Pb5Cd2Se2Te5 (R3m)

The starting structure is that of PbTe (Fm-3m), with 2/7 of the Te replaced by Se and 2/7 of the Pb replaced by Cd in one ordered arrangement.

How was it computed?
Structure relaxed by r2SCAN in the program VASP. Also run on that structure: the hybrid HSE06 (VASP). Relaxed separately: PBEsol (VASP).

Computing times, on virtual CPUs of a shared Intel Xeon server
Method | k-points | One run
r2SCAN (VASP) | 6×6×6 | 5.4 min on 16 CPUs
PBEsol (VASP) | 6×6×6 | 2.6 min on 6 CPUs
TPSSh (VASP) | 3×3×3 | 13 min on 16 CPUs
HSE06 (VASP) | 3×3×3 | 11 min on 16 CPUs
One run is the wall time to compute the 14-atom cell from scratch, at fixed geometry with those k-points, plus any analysis of its bands, orbitals and charges, which differs between methods.

Spin-orbit coupling is left out of the properties listed below, though the crystal holds Pb and Te.

What does the calculation predict?
Property | r2SCAN | HSE06 | PBEsol
Band gap (eV) | 0.55 | 0.75 | 0.21
Formation energy (eV/atom) | −0.518 | n/a | −0.379
Volume per atom (Å³) | 31.27 | n/a | 30.03
Harmonic-mean electron mass (m_e) | 0.165 | n/a | n/a
Harmonic-mean hole mass (m_e) | 0.38 | n/a | n/a

In r2SCAN the gap is indirect; the conduction edge is mainly Pb p and Cd s.

What is known of its stability?
At 0 K, the machine-learned potential MACE-MPA-0 finds no imaginary vibration in a supercell of 56 atoms.

Where are the atoms?
data_Pb5Cd2Se2Te5
_symmetry_space_group_name_H-M 'R3m'
_symmetry_Int_Tables_number 160
_cell_length_a 4.458
_cell_length_b 4.458
_cell_length_c 76.296
_cell_angle_alpha 90
_cell_angle_beta 90
_cell_angle_gamma 120
loop_
_atom_site_label
_atom_site_fract_x
_atom_site_fract_y
_atom_site_fract_z
Se1 0 0 0.8542
Se2 0 0 0.2846
Cd1 0 0 0.0729
Cd2 0 0 0.5015
Te1 0 0 0.9996
Te2 0 0 0.7179
Te3 0 0 0.4282
Te4 0 0 0.1467
Te5 0 0 0.5696
Pb1 0 0 0.3584
Pb2 0 0 0.7873
Pb3 0 0 0.2103
Pb4 0 0 0.9284
Pb5 0 0 0.6405